Relaxed structures: LaCl3

In LaCl3, every La atom was replaced by B or Bi. Each began in the structure of LaCl3, and the atoms and the lattice relaxed within its symmetry.

LaCl3 (P63/m), relaxed in WC (SIESTA):
{"group": "P6_3/m", "cell": {"a": 7.452, "c": 4.345}, "sites": [["Cl", "6h", 0.0867, 0.3867, 0.75], ["La", "2c", "1/3", "2/3", 0.25]]}

BCl3 (P63/m), unstable to distortion according to a learned potential, relaxed in r2SCAN (VASP):
{"group": "P6_3/m", "cell": {"a": 8.815, "c": 2.886}, "sites": [["B", "2c", "1/3", "2/3", 0.25], ["Cl", "6h", 0.182, 0.4624, 0.75]]}

BCl3 (P63/m), unstable to distortion according to a learned potential, relaxed in WC (SIESTA):
{"group": "P6_3/m", "cell": {"a": 8.845, "c": 2.885}, "sites": [["B", "2c", "1/3", "2/3", 0.25], ["Cl", "6h", 0.1819, 0.4625, 0.75]]}

BiCl3 (P63/m), unstable to distortion according to a learned potential, relaxed in r2SCAN (VASP):
{"group": "P6_3/m", "cell": {"a": 7.826, "c": 3.98}, "sites": [["Bi", "2c", "1/3", "2/3", 0.25], ["Cl", "6h", 0.0988, 0.3952, 0.75]]}

BiCl3 (P63/m), unstable to distortion according to a learned potential, relaxed in WC (SIESTA) (doubtful: it relaxed to a cell whose proportions differ from the given one's by over 8%):
{"group": "P6_3/m", "cell": {"a": 7.522, "c": 4.139}, "sites": [["Bi", "2c", "1/3", "2/3", 0.25], ["Cl", "6h", 0.0899, 0.3857, 0.75]]}
